Computed properties of BaCa2ZnO4 (Cmmm)

BaCa2ZnO4 was derived from Ca3ZnO4 (Cmmm) by replacing 33.3% of the Ca by Ba in an ordered pattern.

Method
r2SCAN: meta-GGA DFT (our DFT code), gave the structure
G0W0@r2SCAN: many-body GW (VASP), at the r2SCAN geometry
PBEsol: plane-wave DFT (our DFT code), relaxed for itself

Computing times, on virtual CPUs of a shared AMD EPYC server
Method | k-points | One run
r2SCAN (our DFT code) | 5×5×8 | 36 s on 1 CPU
PBEsol (our DFT code) | 5×5×8 | 20 s on 1 CPU
r2SCAN+D4 (our DFT code) | 5×5×8 | 65 s on 1 CPU
HLE17 (VASP) | 5×5×8 | not given
HSE06 (Quantum ESPRESSO) | 3×3×4 | not given
HISS (our DFT code) | 3×3×4 | 36 s on 1 CPU
G0W0@r2SCAN (VASP) | 3×3×4 | not given
evGW@r2SCAN (VASP) | 2×2×4 | not given
One run is the wall time to compute the 8-atom cell from scratch, at fixed geometry with those k-points, plus any analysis of its bands, orbitals and charges, which differs between methods.

A machine-learned potential finds that this structure, once disturbed, distorts and gains at least 32 meV per atom. The G0W0@r2SCAN k-mesh misses a band edge, which was reached by a step of 0.53 eV along the r2SCAN bands.

Structure
The crystal is orthorhombic (Cmmm). Its primitive cell in POSCAR format:
BaCa2ZnO4
1.0
0 3.411 -4.9905
0 3.411 4.9905
3.3721 0 0
O Ba Ca Zn
4 1 2 1
Direct
0.2911 0.2911 0.5
0.7089 0.7089 0.5
0.7422 0.2578 0
0.2578 0.7422 0
0 0 0
0 0.5 0.5
0.5 0 0.5
0.5 0.5 0

Properties
Band gap (eV): r2SCAN gives 2.60, G0W0@r2SCAN gives 3.92, PBEsol gives 2.13
Formation energy (eV/atom): r2SCAN gives −2.510, PBEsol gives −2.365
Volume per atom (Å³): r2SCAN gives 14.35, PBEsol gives 14.12
Bulk modulus (GPa): PBEsol gives 99
Harmonic-mean electron mass (m_e): r2SCAN gives 0.680, PBEsol gives 0.673
Harmonic-mean hole mass (m_e): r2SCAN gives 0.87, PBEsol gives 0.84

In r2SCAN the gap is indirect; the valence edge is mainly O p; the conduction edge is mainly Ca d and Ba d. evGW@r2SCAN tends to overestimate gaps. The self-consistent evGW@r2SCAN in the program VASP gives a band gap of 4.44 eV.

Stability
At 0 K, r2SCAN finds it unstable, with imaginary vibration at the zone centre (down to 70i cm⁻¹), though local-orbital LDA in the program SIESTA finds no imaginary vibration at the zone centre.